Relaxed structures from a DFT study of P on Be's site in BeO (P63mc)

They can include metastable forms and reference structures, such as a clean host or a free molecule. Learned potentials proposed many of the starting structures, and made any amorphous part.

A periodic cell (Be111O112P, charge +2, atomic moments summing to 0.7 μB), relaxed in r2SCAN:
224
Lattice="-1.3454 11.6517 -4.3705 -9.4179 6.991 4.3705 9.4179 -2.3303 8.741" pbc="T T T"
O -1.343 8.549 -2.718
O -2.701 10.881 -2.712
O 0.009 10.881 -2.713
O -4.043 13.206 -2.721
Be -1.346 10.085 -2.162
Be -2.795 12.38 -2.111
O 0.001 2.871 -0.457
O -1.334 5.395 -0.524
O -2.684 7.76 -0.532
O 0 7.752 -0.529
O -4.034 10.098 -0.532
O -1.345 10.096 -0.531
O 1.341 10.093 -0.531
O -5.382 12.43 -0.532
O -2.695 12.431 -0.53
O -6.73 14.756 -0.529
Be -1.436 3.903 0.048
Be -2.698 6.215 0.005
Be 0 6.206 0.013
Be -4.031 8.54 0.001
Be -1.342 8.535 0.008
Be 1.344 8.536 0.007
Be -5.38 10.876 0.002
Be -2.69 10.862 0.019
Be 0 10.861 0.02
Be 2.687 10.872 0.003
Be -6.732 13.203 0.006
Be -4.051 13.213 0.021
Be -8.07 15.519 0.005
Be -5.39 15.537 0.007
Be -9.413 17.77 0.032
P 0 1.311 0.07
O -4.031 8.547 1.65
O -6.709 8.552 1.625
O -1.348 13.205 1.649
O -0.001 1.636 1.685
O -4.042 3.885 1.657
O -1.353 3.894 1.661
O 1.353 3.894 1.661
O -5.384 6.216 1.653
O -2.693 6.216 1.652
O 0 6.214 1.658
O 2.693 6.217 1.652
O -1.344 8.546 1.653
O 1.345 8.546 1.654
O 4.036 8.546 1.651
O -8.084 10.853 1.669
O -5.382 10.876 1.652
O -2.692 10.876 1.653
O -0.002 10.876 1.653
O 2.685 10.877 1.651
O -9.419 13.196 1.66
O -6.735 13.195 1.659
O -4.041 13.204 1.655
O -8.075 15.532 1.654
O -5.388 15.531 1.653
Be -2.712 3.12 2.213
Be 2.711 3.12 2.212
Be 0 3.231 2.248
Be -4.04 5.442 2.191
Be 4.041 5.443 2.19
Be -1.354 5.468 2.2
Be 1.355 5.469 2.2
Be -5.362 7.766 2.172
Be -2.687 7.773 2.187
Be 0 7.775 2.191
Be 2.689 7.773 2.187
Be -6.711 10.102 2.173
Be -4.031 10.099 2.187
Be -1.345 10.098 2.191
Be 1.34 10.098 2.188
Be 4.015 10.095 2.171
Be -8.077 12.423 2.187
Be -5.383 12.429 2.189
Be -2.693 12.428 2.19
Be -0.001 12.428 2.19
Be -9.417 14.751 2.192
Be -6.728 14.751 2.189
Be -4.042 14.758 2.186
Be -8.05 17.068 2.2
Be 1.448 0.728 2.26
O 1.347 0.777 3.841
O 4.033 0.777 3.837
O -2.695 3.108 3.842
O -0.001 3.118 3.845
O 2.691 3.106 3.841
O 5.382 3.107 3.84
O -6.735 5.442 3.841
O -4.041 5.438 3.839
O -1.348 5.439 3.841
O 1.348 5.44 3.841
O 4.038 5.438 3.839
O -7.998 7.841 3.757
O -5.367 7.772 3.834
O -2.685 7.769 3.836
O 0.002 7.768 3.838
O 2.693 7.77 3.837
O 5.387 7.774 3.84
O -6.704 10.108 3.844
O -4.029 10.101 3.838
O -1.345 10.1 3.837
O 1.338 10.099 3.837
O 4.019 10.103 3.834
O -8.085 12.387 3.846
O -5.38 12.432 3.84
O -2.691 12.431 3.836
O -0.004 12.43 3.836
O -6.732 14.749 3.839
O -4.041 14.757 3.834
Be -2.696 15.523 4.342
Be -0.001 1.56 4.389
Be 2.702 1.56 4.391
Be 5.38 1.558 4.371
Be -1.357 3.894 4.387
Be 1.356 3.894 4.387
Be 4.042 3.886 4.376
Be -5.373 6.212 4.375
Be -2.693 6.219 4.373
Be 0 6.22 4.373
Be 2.694 6.219 4.373
Be 5.378 6.199 4.372
Be 6.721 8.449 4.402
Be -1.34 8.548 4.37
Be 1.343 8.546 4.37
Be 4.025 8.542 4.374
Be -6.6 8.602 4.391
Be -4.007 8.55 4.371
Be -7.983 10.895 4.419
Be -5.345 10.896 4.378
Be -2.682 10.879 4.373
Be -0.006 10.876 4.373
Be 2.659 10.878 4.373
Be 5.252 10.932 4.392
Be -6.72 13.207 4.376
Be -4.032 13.208 4.371
Be -1.347 13.2 4.367
Be 1.335 13.205 4.371
Be -5.386 15.533 4.367
O 6.708 -0.77 5.996
O 2.69 1.554 6.024
O 5.381 1.554 6.024
O -1.35 3.883 6.023
O 1.348 3.883 6.023
O 4.04 3.883 6.022
O 6.734 3.875 6.029
O -5.383 6.214 6.023
O -2.694 6.214 6.021
O -0.001 6.214 6.023
O 2.693 6.215 6.022
O 5.386 6.212 6.022
O -6.724 8.545 6.019
O -4.033 8.548 6.021
O -1.345 8.548 6.021
O 1.343 8.547 6.022
O 4.035 8.546 6.023
O -5.378 10.877 6.026
O -2.69 10.878 6.024
O -0.002 10.878 6.025
O 2.684 10.877 6.024
O -4.035 13.208 6.024
O -1.347 13.208 6.021
O 1.341 13.208 6.025
O -2.694 15.535 6.01
Be 6.709 0.78 6.543
Be -1.35 5.437 6.544
Be 1.349 5.437 6.544
Be -2.685 7.771 6.549
Be -0.002 7.772 6.543
Be 2.683 7.768 6.55
Be -1.346 14.748 6.532
Be -4.045 14.753 6.548
Be 4.031 0.777 6.558
Be -0.001 3.107 6.552
Be 2.695 3.107 6.556
Be 5.38 3.109 6.558
Be 8.076 3.101 6.557
Be -4.035 5.431 6.553
Be 4.037 5.433 6.553
Be 6.729 5.43 6.56
Be 5.357 7.747 6.569
Be -5.35 7.76 6.566
Be -4.027 10.102 6.562
Be -1.346 10.1 6.556
Be 1.335 10.098 6.557
Be 4.002 10.091 6.568
Be -2.691 12.426 6.556
Be -0.002 12.425 6.556
Be 2.68 12.429 6.562
O 7.997 -1.483 8.129
O 4.027 0.778 8.211
O 6.703 0.786 8.216
O -0.002 3.104 8.2
O 2.691 3.106 8.205
O 5.379 3.11 8.212
O -4.046 5.434 8.201
O -1.353 5.436 8.201
O 1.351 5.436 8.201
O 4.043 5.437 8.202
O -2.694 7.772 8.203
O 0 7.768 8.206
O 2.692 7.773 8.203
O -1.345 10.093 8.214
O 1.344 10.094 8.214
O -2.69 12.425 8.212
O 0 12.424 8.212
O -1.346 14.754 8.199
Be 5.344 1.574 8.749
Be 1.346 3.871 8.713
Be 4.033 3.887 8.738
Be -2.712 6.221 8.708
Be -0.001 6.209 8.676
Be 2.71 6.222 8.708
Be -1.351 8.544 8.725
Be 1.35 8.545 8.726
Be -2.69 10.868 8.745
Be -0.001 10.868 8.744
Be -1.345 13.172 8.743
O 1.347 3.884 10.381
O -0.001 6.194 10.357
O -1.336 8.523 10.411
Be -1.383 5.435 10.762
Be 1.381 5.435 10.761
Be -0.001 7.737 10.815
Be 2.697 3.101 10.919

A periodic cell (Be51O52P, charge +1), relaxed in r2SCAN:
104
Lattice="6.7271 6.991 0 -2.6908 9.3213 0 4.0363 2.3303 8.741" pbc="T T T"
Be 1.368 3.872 0.026
Be -0.002 6.184 0.009
Be 2.69 6.213 0.015
Be 1.339 8.536 0.008
Be -0.018 10.885 0.017
Be 2.638 10.874 0.013
Be 5.267 10.944 0.004
Be 1.343 13.209 0
Be 4.005 13.19 0.009
P 0.29 1.726 0.099
Be 5.417 6.161 0.052
Be 3.998 8.606 0.055
O -1.367 8.538 1.649
O 1.313 3.88 1.679
O 4.011 3.872 1.651
O -0.024 6.201 1.659
O 2.666 6.202 1.661
O 5.357 6.194 1.67
O 1.322 8.529 1.653
O 4.001 8.533 1.67
O -0.018 10.85 1.676
O 2.67 10.864 1.661
O 5.359 10.865 1.651
O 4.007 13.195 1.658
O 6.609 8.493 1.825
Be 2.67 3.093 2.195
Be 1.319 5.437 2.199
Be 4.002 5.416 2.191
Be -0.015 7.749 2.192
Be 2.65 7.755 2.194
Be 1.332 10.078 2.193
Be 4.012 10.092 2.206
Be 2.667 12.413 2.193
Be 5.356 12.428 2.192
Be 4.021 14.74 2.205
Be 5.276 7.712 2.265
Be -1.319 10.051 2.262
Be 6.693 10.153 2.274
O 2.672 3.095 3.846
O 1.318 5.424 3.842
O 4.013 5.43 3.835
O -0.025 7.753 3.838
O 2.664 7.769 3.834
O 1.322 10.082 3.835
O 4.027 10.079 3.84
O 2.677 12.416 3.838
O 5.367 12.413 3.834
O 4.026 14.755 3.841
O 5.344 7.744 3.88
O 8.06 7.756 3.868
O 6.71 10.098 3.88
Be 4.025 3.877 4.336
Be 2.652 6.218 4.345
Be 2.675 10.844 4.345
Be 1.339 3.882 4.39
Be 5.367 6.196 4.379
Be 1.316 8.533 4.374
Be 4.008 8.53 4.393
Be 6.703 8.532 4.402
Be -0.006 10.868 4.386
Be 5.356 10.872 4.397
Be 4.032 13.197 4.356
Be 6.704 13.195 4.379
Be 5.371 15.522 4.394
O 4.045 3.888 5.995
O 2.643 6.228 5.976
O 5.369 6.21 6.017
O 1.32 8.537 6.023
O 4.021 8.524 6.034
O 6.715 8.539 6.043
O 2.688 10.82 5.973
O 5.38 10.864 6.042
O 4.03 13.194 6
O 6.707 13.199 6.031
O 5.368 15.54 6.034
O 9.42 8.565 6.053
O 8.088 10.872 6.058
Be 3.99 5.476 6.43
Be 2.708 12.364 6.426
Be 2.728 3.129 6.501
Be 2.663 7.77 6.548
Be 1.339 10.079 6.546
Be 4.026 14.751 6.541
Be 5.371 7.758 6.571
Be 8.067 7.775 6.569
Be 4.039 10.068 6.553
Be 6.731 10.089 6.574
Be 5.367 12.422 6.559
Be 8.049 12.437 6.554
Be 6.706 14.755 6.561
O 2.747 12.197 8.046
O 3.868 5.578 8.067
O 6.738 5.446 8.184
O 5.385 7.744 8.227
O 2.653 7.788 8.207
O 8.095 7.801 8.223
O 4.06 10.043 8.209
O 6.764 10.101 8.226
O 5.351 12.422 8.215
O 8.022 12.441 8.218
O 6.704 14.75 8.216
O 8.06 17.055 8.211
O 9.632 10.217 8.304
Be 2.708 10.741 8.738

A periodic cell (Be111O112P, charge +1), relaxed in r2SCAN:
224
Lattice="-1.3454 11.6517 -4.3705 -9.4179 6.991 4.3705 9.4179 -2.3303 8.741" pbc="T T T"
O -1.352 8.521 -2.711
O -2.716 10.805 -2.692
O 0.02 10.803 -2.69
O -4.022 13.188 -2.711
Be -1.349 10.047 -2.145
Be -2.783 12.312 -2.1
O -0.009 3.73 -0.824
O -1.425 5.58 -0.532
O -2.722 7.807 -0.527
O 0.002 7.805 -0.532
O -4.051 10.098 -0.521
O -1.349 10.099 -0.514
O 1.356 10.098 -0.518
O -5.381 12.427 -0.536
O -2.708 12.408 -0.505
O -6.716 14.756 -0.54
Be -1.335 4.022 -0.071
Be -2.735 6.269 0.01
Be -0.001 6.258 -0.018
Be -1.355 8.545 0.012
Be 1.358 8.548 0.01
Be -4.057 8.552 0.012
Be -5.389 10.877 0.005
Be -2.701 10.853 0.032
Be 0.005 10.851 0.033
Be -6.725 13.206 -0.002
Be -4.048 13.208 0.018
Be -1.348 13.189 0.014
Be -8.058 15.503 0.004
P 0.015 1.566 0.109
Be -9.406 17.714 0.053
O -4.025 3.882 1.648
O -1.33 3.882 1.626
O 1.326 3.881 1.627
O -0.001 6.221 1.645
O -8.018 10.915 1.567
O -9.418 13.206 1.646
O -6.709 13.221 1.641
O -5.369 15.539 1.65
O -0.003 1.306 1.742
O -5.392 6.212 1.659
O -2.708 6.225 1.665
O 2.702 6.226 1.664
O -6.745 8.54 1.662
O -4.054 8.545 1.663
O -1.352 8.543 1.659
O 1.35 8.545 1.659
O 4.048 8.552 1.661
O -5.38 10.876 1.654
O -2.697 10.867 1.667
O 0.002 10.867 1.667
O 2.701 10.874 1.659
O -4.033 13.208 1.657
O -1.346 13.201 1.651
O -8.059 15.516 1.654
Be -2.682 3.113 2.185
Be 2.677 3.111 2.185
Be -0.002 3.221 2.219
Be -4.04 5.439 2.19
Be 4.034 5.437 2.186
Be -1.352 5.46 2.174
Be 1.348 5.459 2.174
Be -5.389 7.764 2.187
Be -2.7 7.773 2.195
Be -0.001 7.772 2.187
Be 2.696 7.775 2.193
Be -6.738 10.115 2.164
Be -4.047 10.097 2.196
Be -1.349 10.092 2.197
Be 1.352 10.095 2.193
Be 4.042 10.1 2.187
Be -5.381 12.434 2.187
Be -2.693 12.425 2.191
Be 0.001 12.423 2.192
Be -8.06 12.454 2.186
Be -9.414 14.749 2.192
Be -6.708 14.758 2.191
Be -4.031 14.76 2.189
Be -8.042 17.044 2.21
Be 1.433 0.658 2.274
O 4.032 0.774 3.84
O -2.686 3.105 3.832
O -0.003 3.092 3.821
O 2.679 3.099 3.832
O 5.372 3.102 3.832
O -6.723 5.413 3.844
O -4.041 5.438 3.84
O -1.348 5.433 3.829
O 1.342 5.432 3.829
O 4.028 5.427 3.836
O 5.378 7.748 3.842
O -5.406 7.767 3.845
O -2.699 7.77 3.842
O 0 7.768 3.837
O 2.695 7.77 3.842
O -6.761 10.1 3.827
O -4.049 10.098 3.842
O -1.348 10.097 3.84
O 1.352 10.099 3.839
O 4.06 10.102 3.843
O -5.366 12.437 3.839
O -2.687 12.428 3.837
O 0.001 12.428 3.837
O -7.998 12.566 3.839
O -6.696 14.799 3.842
O -4.024 14.765 3.842
O 1.357 0.755 3.867
O -8.12 7.657 3.906
Be -8.095 11.006 4.3
Be 4.044 -0.777 4.38
Be 2.699 1.553 4.39
Be 5.378 1.554 4.368
Be -4.033 3.884 4.371
Be -1.353 3.886 4.375
Be 1.349 3.884 4.375
Be 4.029 3.876 4.369
Be -5.379 6.203 4.381
Be -2.692 6.214 4.369
Be -0.002 6.215 4.365
Be 2.687 6.21 4.368
Be 5.366 6.183 4.374
Be 6.715 8.4 4.423
Be -4.035 8.548 4.372
Be -1.347 8.545 4.37
Be 1.345 8.545 4.37
Be 4.034 8.537 4.379
Be -6.669 8.585 4.403
Be -5.391 10.889 4.367
Be -2.695 10.874 4.371
Be -0.001 10.874 4.369
Be 2.688 10.879 4.371
Be -4.026 13.207 4.372
Be -1.344 13.198 4.372
Be 1.345 13.202 4.372
Be -6.687 13.259 4.38
Be -5.365 15.552 4.376
O 6.744 -0.778 6.033
O 2.691 1.549 6.029
O 5.374 1.552 6.02
O -1.341 3.884 6.02
O 1.34 3.88 6.02
O 4.022 3.877 6.02
O 6.704 3.894 6.011
O -5.379 6.206 6.029
O -2.687 6.212 6.019
O -0.002 6.214 6.018
O 2.68 6.207 6.019
O 5.359 6.197 6.023
O -6.746 8.524 6.03
O -4.047 8.542 6.018
O -1.35 8.547 6.016
O 1.344 8.546 6.017
O 4.034 8.54 6.023
O -5.399 10.87 6.017
O -2.702 10.874 6.017
O 0 10.877 6.012
O 2.697 10.876 6.015
O -4.034 13.206 6.025
O -1.345 13.202 6.025
O 1.347 13.203 6.022
O -2.681 15.541 6.035
Be 6.733 0.796 6.533
Be -2.693 7.767 6.544
Be -0.004 7.772 6.545
Be 2.683 7.761 6.546
Be -1.35 10.105 6.543
Be 1.342 10.103 6.545
Be 4.04 0.777 6.561
Be -0.001 3.103 6.556
Be 2.686 3.102 6.558
Be 5.372 3.109 6.553
Be 8.058 3.133 6.555
Be -4.024 5.435 6.559
Be -1.342 5.44 6.552
Be 1.337 5.436 6.552
Be 4.019 5.424 6.557
Be 6.709 5.429 6.565
Be 5.346 7.725 6.578
Be -5.366 7.756 6.568
Be -4.045 10.097 6.553
Be 4.016 10.089 6.564
Be -2.695 12.421 6.555
Be 0.002 12.421 6.556
Be 2.698 12.428 6.553
Be -1.346 14.738 6.56
Be -4.039 14.752 6.556
O 4.042 0.778 8.211
O 6.754 0.785 8.198
O 0 3.104 8.208
O 2.679 3.106 8.21
O 5.361 3.116 8.209
O -4.024 5.448 8.213
O -1.339 5.443 8.216
O 1.336 5.439 8.216
O 4.021 5.435 8.213
O -2.705 7.765 8.186
O -0.001 7.776 8.193
O 2.699 7.76 8.188
O -1.351 10.111 8.183
O 1.35 10.11 8.184
O -2.7 12.418 8.207
O 0.005 12.418 8.209
O -1.347 14.708 8.229
O 8.13 -1.642 8.279
Be 5.384 1.569 8.737
Be -1.339 3.881 8.734
Be 1.339 3.877 8.733
Be 4.021 3.883 8.743
Be -2.689 6.226 8.729
Be -0.001 6.24 8.725
Be 2.687 6.218 8.729
Be -1.368 8.563 8.698
Be 1.364 8.561 8.7
Be -2.7 10.867 8.737
Be 0.001 10.864 8.735
Be 6.67 -0.73 8.774
Be -1.348 13.149 8.751
O -1.406 8.585 10.305
O 1.338 3.884 10.403
O 0.001 6.252 10.425
Be -1.335 5.442 10.835
Be 1.336 5.436 10.83
Be -0.004 7.942 10.838
Be 2.695 3.095 10.927

A periodic cell (Be51O52P, charge +1), relaxed in r2SCAN:
104
Lattice="6.7271 6.991 0 -2.6908 9.3213 0 4.0363 2.3303 8.741" pbc="T T T"
Be -1.355 8.43 0.008
P -0.175 1.004 0.06
Be 5.54 6.087 0.131
O 1.337 3.895 1.641
O 4.019 3.879 1.645
O -0.009 6.216 1.631
O 2.685 6.222 1.637
O -1.349 8.539 1.648
O 1.335 8.548 1.636
O 4.035 8.538 1.613
O 6.709 8.585 1.635
O -0.023 10.875 1.631
O 2.67 10.876 1.642
O 5.364 10.875 1.631
O 4.032 13.195 1.641
O 5.357 6.153 1.742
Be 2.676 3.114 2.175
Be 3.997 5.414 2.204
Be 1.34 5.457 2.164
Be 5.291 7.707 2.247
Be 0.006 7.756 2.183
Be 2.671 7.764 2.174
Be -1.289 10.062 2.223
Be 1.341 10.096 2.176
Be 4.021 10.106 2.174
Be 6.711 10.178 2.175
Be 2.681 12.427 2.174
Be 5.374 12.43 2.171
Be 4.039 14.729 2.227
O 2.672 3.11 3.817
O 4.014 5.44 3.837
O 1.33 5.456 3.805
O -0.012 7.775 3.823
O 2.685 7.77 3.821
O 5.368 7.768 3.84
O 8.06 7.774 3.824
O 1.329 10.1 3.82
O 4.021 10.093 3.816
O 6.7 10.095 3.796
O 2.688 12.429 3.817
O 5.374 12.427 3.816
O 4.038 14.76 3.852
Be 1.305 3.908 4.31
Be 4.032 3.892 4.32
Be 2.679 10.87 4.341
Be 2.674 6.215 4.365
Be 5.366 6.204 4.38
Be 1.336 8.541 4.355
Be 4.016 8.55 4.373
Be 6.715 8.554 4.372
Be -0.004 10.88 4.356
Be 5.36 10.879 4.351
Be 4.039 13.206 4.351
Be 6.712 13.213 4.353
Be 5.378 15.539 4.383
O 8 10.911 5.925
O 4.042 3.892 5.951
O 2.681 6.203 6.019
O 5.369 6.216 6.025
O 1.34 8.537 5.997
O 4.029 8.546 6.014
O 6.725 8.556 6.016
O 9.42 8.576 6.009
O 2.681 10.879 5.999
O 5.353 10.884 5.999
O 4.033 13.221 5.997
O 6.7 13.226 5.999
O 5.379 15.568 6.024
Be 2.634 3.179 6.351
Be 2.694 12.441 6.415
Be 2.688 7.757 6.542
Be 1.343 10.079 6.523
Be 4.025 10.097 6.535
Be 6.697 10.114 6.519
Be 5.369 12.438 6.532
Be 8.036 12.455 6.529
Be 4.036 14.781 6.543
Be 6.715 14.771 6.543
Be 4.029 5.423 6.552
Be 5.379 7.771 6.551
Be 8.087 7.804 6.568
O 9.268 10.521 7.929
O 2.698 12.489 8.134
O 4.05 5.351 8.234
O 6.74 5.467 8.199
O 2.717 7.726 8.192
O 5.398 7.762 8.199
O 8.142 7.835 8.229
O 4.025 10.094 8.194
O 6.692 10.126 8.18
O 5.345 12.441 8.192
O 7.993 12.514 8.194
O 6.705 14.774 8.198
O 8.121 16.963 8.168
Be 5.38 6.204 8.735
Be 4.047 8.525 8.724
Be 6.749 8.566 8.732
Be 5.35 10.883 8.726
Be 7.929 10.995 8.71
Be 6.68 13.247 8.732
Be 9.406 13.181 8.722
Be 4.079 13.271 8.735
Be 8.088 15.456 8.725
Be 5.389 15.575 8.735

A periodic cell (Be111O112P, charge -2, atomic moments summing to 0.7 μB), relaxed in r2SCAN:
224
Lattice="-1.3454 11.6517 -4.3705 -9.4179 6.991 4.3705 9.4179 -2.3303 8.741" pbc="T T T"
O -1.34 8.531 -2.723
O -2.811 10.67 -2.667
O 0.011 10.887 -2.689
O -4.212 13.163 -2.688
Be -1.363 10.088 -2.182
Be -2.92 12.223 -2.234
O 0.091 3.504 -0.707
O -1.358 5.619 -0.573
O -2.705 12.408 -0.585
O -2.715 7.81 -0.536
O 0.019 7.82 -0.538
O -4.075 10.084 -0.512
O -1.344 10.107 -0.526
O 1.364 10.105 -0.533
O -5.411 12.411 -0.521
O -6.722 14.753 -0.542
Be -2.664 6.224 -0.018
Be -0.015 6.223 -0.033
Be -4.049 8.54 0.01
Be -1.346 8.549 -0.013
Be 1.358 8.558 -0.007
Be -5.401 10.867 0.013
Be -2.7 10.865 -0.014
Be 0.014 10.863 0.016
Be -6.737 13.208 0.003
Be -4.042 13.194 -0.019
Be -8.069 15.538 -0.003
Be -1.18 3.28 0.134
P -0.463 1.352 0.625
O -4.03 3.883 1.65
O 1.422 4.011 1.646
O 0.009 6.236 1.647
O 2.728 6.263 1.649
O -1.345 8.548 1.646
O -6.705 8.566 1.625
O 1.353 8.556 1.65
O 4.048 8.562 1.646
O -8.025 10.906 1.594
O -2.689 10.877 1.641
O 2.679 10.882 1.645
O -9.402 13.213 1.636
O -6.709 13.225 1.641
O -4.026 13.206 1.636
O -1.346 13.201 1.626
O -8.063 15.54 1.648
O -5.375 15.542 1.64
O -1.317 3.866 1.71
O -5.381 6.214 1.655
O -2.694 6.22 1.651
O -4.03 8.546 1.653
O -5.37 10.884 1.654
O -0.004 10.865 1.663
O 0.447 1.825 1.978
Be -1.342 5.432 2.14
Be -2.689 3.078 2.195
Be 2.707 3.122 2.164
Be -4.029 5.436 2.179
Be 4.046 5.446 2.179
Be 1.378 5.505 2.172
Be -5.38 7.774 2.191
Be -2.686 7.764 2.178
Be 0.001 7.772 2.172
Be 2.704 7.791 2.184
Be -6.727 10.108 2.184
Be -4.034 10.1 2.18
Be -1.35 10.095 2.179
Be 1.341 10.101 2.187
Be 4.03 10.11 2.182
Be -8.062 12.444 2.187
Be -5.375 12.436 2.179
Be -2.683 12.431 2.167
Be -0.002 12.428 2.171
Be -9.413 14.757 2.188
Be -6.72 14.77 2.18
Be -4.036 14.76 2.174
Be -8.066 17.091 2.18
Be 1.519 0.779 2.268
Be 0.109 3.275 2.293
O 6.35 9.882 3.624
O -7.829 7.686 3.749
O 4.068 0.781 3.841
O -2.689 3.098 3.846
O 2.69 3.101 3.838
O 5.384 3.108 3.83
O -6.708 5.408 3.842
O -4.023 5.432 3.832
O -1.344 5.448 3.832
O 4.017 5.41 3.831
O 1.349 5.455 3.841
O 5.32 7.681 3.835
O -5.305 7.771 3.828
O -2.668 7.772 3.83
O -0.003 7.773 3.83
O 2.666 7.759 3.834
O -6.692 10.126 3.829
O -4.019 10.109 3.83
O -1.353 10.103 3.832
O 1.309 10.098 3.835
O 3.917 10.076 3.83
O -5.358 12.448 3.828
O -2.682 12.434 3.824
O -0.002 12.432 3.829
O -8.003 12.543 3.822
O -6.699 14.8 3.829
O -4.034 14.761 3.818
O 1.415 0.747 3.912
O 0.014 3.178 3.927
Be 0.018 1.559 4.299
Be 5.28 10.829 4.338
Be -8.046 10.969 4.336
Be 4.047 -0.769 4.366
Be 2.722 1.554 4.396
Be 5.399 1.558 4.373
Be -4.034 3.881 4.361
Be -1.35 3.903 4.383
Be 1.366 3.906 4.402
Be 4.032 3.869 4.367
Be -5.377 6.219 4.356
Be -2.682 6.217 4.357
Be -0.002 6.218 4.361
Be 2.686 6.211 4.37
Be 5.358 6.177 4.374
Be -8.082 6.276 4.374
Be -6.689 8.548 4.354
Be -1.339 8.548 4.363
Be 1.333 8.544 4.367
Be 4.01 8.521 4.364
Be 6.691 8.517 4.377
Be -4.007 8.55 4.361
Be -5.37 10.888 4.362
Be -2.69 10.884 4.364
Be -0.016 10.882 4.365
Be 2.643 10.876 4.373
Be -4.025 13.213 4.364
Be -1.341 13.211 4.364
Be -6.696 13.255 4.364
Be -5.365 15.555 4.365
O 2.7 1.556 6.04
O 5.38 1.559 6.021
O -1.351 3.893 6.033
O 1.358 3.889 6.043
O 4.024 3.861 6.021
O 6.715 3.886 6.006
O 5.334 6.142 6.024
O -5.363 6.215 6.016
O -2.682 6.221 6.013
O -0.003 6.214 6.019
O 2.675 6.198 6.023
O -1.334 8.549 6.013
O 1.327 8.542 6.018
O 3.987 8.511 6.023
O -6.595 8.551 6.021
O -3.988 8.555 6.013
O -5.354 10.892 6.015
O -2.685 10.883 6.015
O -0.019 10.881 6.014
O 2.628 10.873 6.024
O -4.027 13.205 6.011
O -1.343 13.203 6.014
O 1.343 13.207 6.02
O -2.687 15.501 5.962
Be 6.745 0.784 6.55
Be 0.002 3.101 6.537
Be -4.029 5.441 6.542
Be -5.316 7.773 6.549
Be -2.671 7.775 6.547
Be 2.688 12.431 6.549
Be -1.347 14.77 6.55
Be 4.046 0.78 6.565
Be 2.694 3.1 6.572
Be 5.391 3.106 6.559
Be 8.08 3.111 6.609
Be -1.344 5.442 6.559
Be 1.335 5.436 6.57
Be 4.013 5.399 6.562
Be 6.72 5.425 6.559
Be 2.663 7.749 6.553
Be 5.297 7.664 6.581
Be -0.004 7.764 6.559
Be -4.025 10.106 6.55
Be -1.35 10.104 6.553
Be 1.311 10.101 6.555
Be 3.935 10.067 6.573
Be -2.687 12.435 6.554
Be -0.002 12.435 6.555
Be -4.03 14.759 6.563
O 6.71 0.729 8.189
O 4.032 0.779 8.212
O 0.007 3.102 8.184
O 2.693 3.105 8.213
O 5.381 3.107 8.206
O -4.028 5.446 8.188
O -1.341 5.443 8.201
O 1.337 5.44 8.213
O 4.024 5.424 8.209
O -2.682 7.78 8.184
O -0.001 7.771 8.202
O 2.682 7.761 8.191
O -1.345 10.107 8.193
O 1.336 10.104 8.193
O -2.693 12.422 8.203
O 0 12.43 8.201
O -1.357 14.757 8.2
Be 2.694 1.557 8.743
Be 5.419 1.552 8.736
Be -1.339 3.876 8.717
Be 1.345 3.884 8.745
Be 4.041 3.876 8.749
Be -2.694 6.232 8.719
Be 2.687 6.214 8.745
Be -1.346 8.557 8.742
Be 1.351 8.551 8.729
Be -2.687 10.875 8.746
Be -0.003 10.879 8.746
Be -1.346 13.213 8.739
Be -0.001 6.223 8.771
O -2.726 6.24 10.329
O 1.342 3.874 10.373
O -0.011 6.224 10.412
O -1.366 8.565 10.354
Be 2.682 3.117 10.94
Be -1.392 5.421 10.866
Be 0.021 7.835 10.924
Be 1.358 5.454 10.958
